Tetragonal Pt5Li from first principles

This crystal was built from Pt5Cu (P4/mmm) by replacing Cu by Li.

The geometry is from r2SCAN (our DFT code, 500 eV cutoff) under symmetry constraints. Values from the hybrid HSE06 (our DFT code), PBEsol (our DFT code) and the machine-learned potential PET-OMat-S follow a separate relaxation.

Computing times, on virtual CPUs of a shared AMD EPYC server
Method | k-points | One run
r2SCAN (our DFT code) | 14×14×4 | 52 s on 1 CPU
r2SCAN (VASP) | 14×14×4 | not given
PBEsol (our DFT code) | 14×14×4 | 40 s on 1 CPU
r2SCAN (our DFT code, second run) | 14×14×4 | 32 s on 1 CPU
OFR2 (VASP) | 14×14×4 | not given
HSE06 (our DFT code) | 11×11×3 | 35 s on 4 CPUs
PET-OMat-S | n/a | under 1 s on 1 CPU
One run is the wall time to compute the 6-atom cell from scratch, at fixed geometry with those k-points, plus any analysis of its bands, orbitals and charges, which differs between methods.

HSE06 tends to make a metal's bands too wide and its moments too large, so a GGA is often nearer to measurement. The density of states is a broadened average over interpolated bands, and can be 20% or more from the value at the Fermi level itself.

Property | r2SCAN | HSE06 | PBEsol | PET-OMat-S
Formation energy (eV/atom) | −0.157 | −0.172 | −0.131 | −0.158
Volume per atom (Å³) | 14.72 | 14.48 | 14.46 | 15.06
Bulk modulus (GPa) | 137 | 136 | 141 | 120
Density of states at E_F (states/eV per atom) | 1.27 | 0.86 | 1.35 | n/a
Shear modulus (GPa) | 57 | 52 | 64 | 49
Debye temperature from elasticity (K) | 239 | 228 | 252 | 223
Highest phonon at Γ (cm⁻¹) | n/a | n/a | 441 | 398

It has no band gap in r2SCAN, and the states at the Fermi level are mainly Pt d. It has none in HSE06 either.

At 0 K, PBEsol finds no imaginary vibration at the zone centre.

data_Pt5Li
_symmetry_space_group_name_H-M 'P4/mmm'
_symmetry_Int_Tables_number 123
_cell_length_a 2.752
_cell_length_b 2.752
_cell_length_c 11.661
_cell_angle_alpha 90
_cell_angle_beta 90
_cell_angle_gamma 90
loop_
_atom_site_label
_atom_site_fract_x
_atom_site_fract_y
_atom_site_fract_z
Li1 0.5 0.5 0.5
Pt1 0 0 0
Pt2 0 0 0.3433
Pt3 0.5 0.5 0.1708